Relaxed structures: Ba2GeNAs

Films of Ba2GeNAs with (010) faces were cut to different thicknesses. Each has the bulk's composition, and bare surfaces. Indices refer to the conventional cell of the ordered crystal (P21/m). The in-plane lattice was held at the bulk's, and all atoms relaxed.

Ba2GeNAs (P21/m), relaxed in PBEsol:
{"group": "P2_1/m", "cell": {"a": 6.946, "b": 4.176, "c": 9.52, "beta": 110.38}, "sites": [["As", "2e", 0.3995, 0.25, 0.7226], ["Ba", "2e", 0.1933, 0.75, 0.3875], ["Ba", "2e", 0.2437, 0.25, 0.0222], ["Ge", "2e", 0.1682, 0.75, 0.7107], ["N", "2e", 0.0332, 0.75, 0.8471]]}

The (010) surface of Ba2GeNAs (P21/m), 4.2 Å film, relaxed in HSE06:
10
Lattice="9.645 0.0548 0 -2.4126 6.6396 0 0 0 15.0883" pbc="T T F"
Ge 0.433 5.659 6.364
Ba -0.281 1.65 6.475
Ba 3.916 5.186 6.469
As 5.973 2.54 6.905
N 1.672 0.111 7.177
N 5.56 6.583 7.911
As 1.259 4.154 8.184
Ba 3.317 1.508 8.619
Ba 7.513 5.045 8.613
Ge 6.8 1.035 8.724

The (010) surface of Ba2GeNAs (P21/m), 4.2 Å film, relaxed in PBEsol:
10
Lattice="9.5195 -0.0005 0 -2.4186 6.5111 0 0 0 15.0883" pbc="T T F"
Ba 3.814 5.052 6.422
Ge 0.432 5.549 6.393
Ba -0.276 1.643 6.48
As 5.856 2.455 6.866
N 1.643 0.118 7.201
N 5.458 6.392 7.888
As 1.245 4.056 8.223
Ba 7.377 4.867 8.608
Ge 6.668 0.962 8.695
Ba 3.287 1.459 8.666

The (010) surface of Ba2GeNAs (P21/m), 4.2 Å film, relaxed in r2SCAN:
10
Lattice="9.6584 0.036 0 -2.4289 6.6323 0 0 0 15.0883" pbc="T T F"
Ge 0.399 5.619 6.374
Ba -0.262 1.665 6.454
Ba 3.898 5.185 6.453
As 5.969 2.529 6.887
N 1.669 0.098 7.188
N 5.561 6.57 7.9
As 1.261 4.139 8.201
Ba 3.331 1.484 8.636
Ba 7.492 5.003 8.634
Ge 6.83 1.049 8.715

The (010) surface of Ba2GeNAs (P21/m), 6.3 Å film, relaxed in HSE06:
15
Lattice="9.645 0.0548 0 -2.4126 6.6396 0 0 0 17.1765" pbc="T T F"
Ge 0.4 5.738 6.182
Ba -0.167 1.952 6.393
As 6.009 1.988 6.454
Ba 3.936 5.38 6.58
N 1.483 0.032 6.77
Ge 7.2 1.395 8.588
Ba 3.493 1.492 8.588
As 1.354 4.252 8.588
Ba 7.527 5.008 8.588
N 5.197 6.171 8.588
N 1.483 0.032 10.407
Ba 3.936 5.38 10.597
As 6.009 1.988 10.722
Ba -0.167 1.952 10.784
Ge 0.4 5.738 10.995

The (010) surface of Ba2GeNAs (P21/m), 6.3 Å film, relaxed in PBEsol:
15
Lattice="9.5195 -0.0005 0 -2.4186 6.5111 0 0 0 17.1765" pbc="T T F"
Ge 0.482 5.628 6.225
As 5.78 1.865 6.442
Ba -0.219 1.833 6.458
Ba 3.883 5.212 6.626
N 1.509 0.027 6.806
Ba 3.327 1.444 8.588
Ge 6.959 1.438 8.588
As 1.332 4.149 8.588
Ba 7.482 4.878 8.588
N 5.227 6.151 8.588
N 1.509 0.027 10.371
Ba 3.883 5.212 10.55
Ba -0.219 1.833 10.719
As 5.78 1.865 10.734
Ge 0.482 5.628 10.952

The (010) surface of Ba2GeNAs (P21/m), 6.3 Å film, relaxed in r2SCAN:
15
Lattice="9.6584 0.036 0 -2.4289 6.6323 0 0 0 17.1765" pbc="T T F"
Ge 0.391 5.708 6.177
Ba -0.167 1.95 6.387
As 6.001 1.995 6.455
Ba 3.927 5.354 6.572
N 1.499 0.028 6.781
Ge 7.189 1.41 8.588
Ba 3.471 1.459 8.588
As 1.364 4.22 8.588
Ba 7.529 4.972 8.588
N 5.209 6.186 8.588
N 1.499 0.028 10.396
Ba 3.927 5.354 10.604
As 6.001 1.995 10.721
Ba -0.167 1.95 10.79
Ge 0.391 5.708 11

The (010) surface of Ba2GeNAs (P21/m), 8.4 Å film, relaxed in HSE06:
20
Lattice="9.645 0.0548 0 -2.4126 6.6396 0 0 0 19.2648" pbc="T T F"
Ge 0.175 5.47 6.145
Ba -0.5 1.689 6.523
As 5.901 2.718 6.705
Ba 3.83 5.36 6.723
N 1.506 0.041 6.812
As 1.137 4.191 8.346
N 8.017 0.288 8.429
Ba 3.218 1.23 8.482
Ge 6.422 1.257 8.629
Ba 7.483 5.089 8.626
Ba -0.251 1.605 10.639
Ge 0.811 5.437 10.636
Ba 4.014 5.464 10.783
N -0.785 6.406 10.836
As 6.096 2.503 10.919
Ba 3.403 1.334 12.541
N 5.727 6.654 12.453
As 1.332 3.977 12.559
Ba 7.732 5.005 12.742
Ge 7.058 1.225 13.12

The (010) surface of Ba2GeNAs (P21/m), 8.4 Å film, relaxed in PBEsol:
20
Lattice="9.5195 -0.0005 0 -2.4186 6.5111 0 0 0 19.2648" pbc="T T F"
Ge 0.182 5.352 6.218
Ba -0.466 1.691 6.537
As 5.786 2.612 6.673
Ba 3.721 5.263 6.702
N 1.473 0.053 6.878
N 7.906 0.218 8.422
As 1.14 4.097 8.395
Ba 3.164 1.196 8.539
Ge 6.341 1.242 8.615
Ba 7.344 4.922 8.619
Ba -0.243 1.588 10.646
Ge 0.76 5.269 10.65
Ba 3.937 5.314 10.726
N -0.805 6.293 10.843
As 5.961 2.414 10.87
N 5.628 6.457 12.387
Ba 3.38 1.248 12.563
As 1.315 3.899 12.592
Ba 7.567 4.82 12.728
Ge 6.919 1.159 13.046

The (010) surface of Ba2GeNAs (P21/m), 8.4 Å film, relaxed in r2SCAN:
20
Lattice="9.6584 0.036 0 -2.4289 6.6323 0 0 0 19.2648" pbc="T T F"
Ge 0.196 5.464 6.173
Ba -0.475 1.709 6.503
As 5.898 2.702 6.68
Ba 3.799 5.349 6.677
N 1.518 0.041 6.829
N 8.028 0.278 8.416
As 1.148 4.173 8.371
Ba 3.226 1.23 8.509
Ge 6.439 1.259 8.6
Ba 7.477 5.058 8.616
Ba -0.247 1.61 10.649
Ge 0.79 5.41 10.665
Ba 4.003 5.438 10.756
N -0.798 6.39 10.849
As 6.081 2.495 10.894
N 5.712 6.627 12.436
Ba 3.431 1.319 12.588
As 1.331 3.966 12.585
Ba 7.705 4.959 12.762
Ge 7.034 1.204 13.092

The (010) surface of Ba2GeNAs (P21/m), 10.4 Å film, relaxed in HSE06:
25
Lattice="9.645 0.0548 0 -2.4126 6.6396 0 0 0 21.3531" pbc="T T F"
Ge 0.371 5.449 6.155
Ba -0.377 1.649 6.549
As 5.999 2.602 6.589
Ba 3.908 5.303 6.68
N -0.753 6.63 6.757
As 1.282 4.109 8.446
N 8.148 0.288 8.488
Ba 3.318 1.253 8.491
Ge 6.509 1.211 8.567
Ba 7.586 5.041 8.578
Ba -0.28 1.561 10.677
As 6.174 2.666 10.677
Ge 0.798 5.508 10.677
Ba 3.988 5.471 10.677
N -0.823 6.334 10.677
Ge 6.509 1.211 12.786
Ba 7.586 5.041 12.775
N 8.148 0.288 12.865
Ba 3.318 1.253 12.862
As 1.282 4.109 12.907
N -0.753 6.63 14.596
Ba 3.908 5.303 14.673
Ba -0.377 1.649 14.804
As 5.999 2.602 14.764
Ge 0.371 5.449 15.198

The (010) surface of Ba2GeNAs (P21/m), 10.4 Å film, relaxed in PBEsol:
25
Lattice="9.5195 -0.0005 0 -2.4186 6.5111 0 0 0 21.3531" pbc="T T F"
Ge 0.362 5.315 6.218
Ba -0.345 1.651 6.565
As 5.88 2.481 6.586
Ba 3.814 5.191 6.682
N -0.809 6.5 6.807
N 8.046 0.229 8.514
Ba 3.266 1.19 8.528
As 1.279 4.026 8.478
Ge 6.418 1.175 8.582
Ba 7.444 4.87 8.571
Ba -0.269 1.545 10.677
As 6.037 2.588 10.677
Ge 0.752 5.339 10.677
Ba 3.916 5.326 10.677
N -0.866 6.2 10.677
N 8.046 0.229 12.839
Ba 3.266 1.19 12.825
Ge 6.418 1.175 12.771
Ba 7.444 4.87 12.782
As 1.279 4.026 12.875
N -0.809 6.5 14.546
Ba 3.814 5.191 14.671
Ba -0.345 1.651 14.788
As 5.88 2.481 14.767
Ge 0.362 5.315 15.135

The (010) surface of Ba2GeNAs (P21/m), 10.4 Å film, relaxed in r2SCAN:
25
Lattice="9.6584 0.036 0 -2.4289 6.6323 0 0 0 21.3531" pbc="T T F"
Ge 0.365 5.43 6.156
Ba -0.362 1.671 6.522
As 5.995 2.579 6.577
Ba 3.886 5.295 6.645
N -0.775 6.614 6.752
As 1.288 4.092 8.448
N 8.159 0.28 8.483
Ba 3.328 1.239 8.485
Ge 6.522 1.205 8.557
Ba 7.578 5.007 8.559
Ba -0.273 1.571 10.677
As 6.165 2.653 10.677
Ba 3.981 5.448 10.677
Ge 0.781 5.478 10.677
N -0.838 6.316 10.677
Ge 6.522 1.205 12.796
Ba 7.578 5.007 12.794
N 8.159 0.28 12.871
Ba 3.328 1.239 12.869
As 1.288 4.092 12.905
N -0.775 6.614 14.601
Ba 3.886 5.295 14.708
Ba -0.362 1.671 14.831
As 5.995 2.579 14.776
Ge 0.365 5.43 15.197
